Computed properties of BaSrMg2SeS3 (Pmm2)

This crystal was built from BaMgS2 (Pmmn) by replacing 25% of the S by Se in an ordered pattern, then replacing 50% of the Ba by Sr in an ordered pattern.

Method
r2SCAN: meta-GGA DFT (our DFT code), gave the structure
HSE06: hybrid DFT (VASP), at the r2SCAN geometry
PBEsol: plane-wave DFT (our DFT code), relaxed for itself

Computing times, on virtual CPUs of a shared AMD EPYC server
Method | k-points | One run
r2SCAN (our DFT code) | 6×5×3 | 57 s on 1 CPU
PBEsol (our DFT code) | 6×5×3 | 34 s on 1 CPU
r2SCAN+D3(BJ) (our DFT code) | 6×5×3 | 30 s on 1 CPU
MS1 (VASP) | 6×5×3 | not given
HSE06 (VASP) | 3×3×2 | not given
DSH (our DFT code) | 3×3×2 | 71 s on 1 CPU
One run is the wall time to compute the 8-atom cell from scratch, at fixed geometry with those k-points, plus any analysis of its bands, orbitals and charges, which differs between methods. One run of DSH (our DFT code) leaves out the run for its permittivity.

The formation energy's elemental references include the S8 molecule.

Structure
data_BaSrMg2SeS3
_symmetry_space_group_name_H-M 'Pmm2'
_symmetry_Int_Tables_number 25
_cell_length_a 4.172
_cell_length_b 5.066
_cell_length_c 9.551
_cell_angle_alpha 90
_cell_angle_beta 90
_cell_angle_gamma 90
loop_
_atom_site_label
_atom_site_fract_x
_atom_site_fract_y
_atom_site_fract_z
Mg1 0 0 0.5794
Mg2 0.5 0.5 0.4118
Se1 0 0 0.855
S1 0.5 0.5 0.1555
S2 0 0.5 0.5627
S3 0.5 0 0.4277
Sr1 0 0 0.176
Ba1 0.5 0.5 0.832

Properties
Band gap (eV): r2SCAN gives 2.52, HSE06 gives 3.02, PBEsol gives 1.91
Formation energy (eV/atom): r2SCAN gives −1.990, PBEsol gives −1.744
Volume per atom (Å³): r2SCAN gives 25.23, PBEsol gives 24.48
Mean static permittivity: r2SCAN gives 16.9, PBEsol gives 18.7

In r2SCAN the gap is nearly direct; the valence edge is mainly Se p; the conduction edge is mainly Ba d and Sr d. Local-orbital rev-vdW-DF2 in the program CP2K has no result, as it failed a test of convergence.

Stability
At 0 K, r2SCAN finds no imaginary vibration at the zone centre. Its r2SCAN energy of mixing from Ba2Mg2SeS3 and Sr2Mg2SeS3 in the Pmm2 structure is +11 meV/atom.